Relaxed structures: Pt2PdNiSi4

In Pt2PdNiSi4, every Ni atom was replaced by Co or Ir. Each began in the structure of Pt2PdNiSi4, and the atoms and the lattice relaxed within its symmetry.

Pt2PdCoSi4 (Pm), relaxed in PBEsol (VASP):
{"group": "Pm", "cell": {"a": 5.384, "b": 3.484, "c": 5.922, "beta": 90.27}, "sites": [["Co", "1a", 0.5042, 0, 0.3025], ["Pd", "1b", 0.4965, 0.5, 0.6852], ["Pt", "1a", 0.0062, 0, 0.1965], ["Pt", "1b", 0.0005, 0.5, 0.8056], ["Si", "1a", 0.1869, 0, 0.5722], ["Si", "1a", 0.6674, 0, 0.934], ["Si", "1b", 0.3368, 0.5, 0.0968], ["Si", "1b", 0.8014, 0.5, 0.4073]]}

Pt2PdIrSi4 (Pm), relaxed in PBEsol (VASP):
{"group": "Pm", "cell": {"a": 5.476, "b": 3.558, "c": 5.983, "beta": 90.19}, "sites": [["Ir", "1a", 0.501, 0, 0.3068], ["Pd", "1b", 0.4988, 0.5, 0.6928], ["Pt", "1a", 0.0021, 0, 0.1936], ["Pt", "1b", 0.0006, 0.5, 0.8046], ["Si", "1a", 0.1808, 0, 0.5799], ["Si", "1a", 0.6755, 0, 0.9228], ["Si", "1b", 0.3292, 0.5, 0.0852], ["Si", "1b", 0.812, 0.5, 0.4144]]}

Pt2PdIrSi4 (Pm), relaxed in PBE (SIESTA):
{"group": "Pm", "cell": {"a": 5.57, "b": 3.564, "c": 6.082, "beta": 90.18}, "sites": [["Ir", "1a", 0.4996, 0, 0.3076], ["Pd", "1b", 0.5002, 0.5, 0.6935], ["Pt", "1a", 0.001, 0, 0.1932], ["Pt", "1b", 0.0023, 0.5, 0.8031], ["Si", "1a", 0.18, 0, 0.5772], ["Si", "1a", 0.6747, 0, 0.9257], ["Si", "1b", 0.3302, 0.5, 0.0837], ["Si", "1b", 0.812, 0.5, 0.416]]}

Pt2PdIrSi4 (Pm), held on the lattice of Pt2PdNiSi4, relaxed in PBEsol (VASP):
{"group": "Pm", "cell": {"a": 5.426, "b": 3.519, "c": 5.894, "beta": 90.12}, "sites": [["Ir", "1a", 0.5038, 0, 0.3084], ["Pd", "1b", 0.4959, 0.5, 0.6918], ["Pt", "1a", 0.0049, 0, 0.192], ["Pt", "1b", 0.9975, 0.5, 0.806], ["Si", "1a", 0.179, 0, 0.5802], ["Si", "1a", 0.6733, 0, 0.9219], ["Si", "1b", 0.331, 0.5, 0.0849], ["Si", "1b", 0.8146, 0.5, 0.4148]]}

Pt2PdIrSi4 (Pm), held on the lattice of Pt2PdNiSi4, relaxed in PBE (SIESTA):
{"group": "Pm", "cell": {"a": 5.508, "b": 3.538, "c": 6.001, "beta": 90.13}, "sites": [["Ir", "1a", 0.5021, 0, 0.3087], ["Pd", "1b", 0.4973, 0.5, 0.6923], ["Pt", "1a", 0.0035, 0, 0.192], ["Pt", "1b", 0.9993, 0.5, 0.8047], ["Si", "1a", 0.1785, 0, 0.578], ["Si", "1a", 0.6727, 0, 0.9245], ["Si", "1b", 0.332, 0.5, 0.0837], ["Si", "1b", 0.8145, 0.5, 0.4161]]}
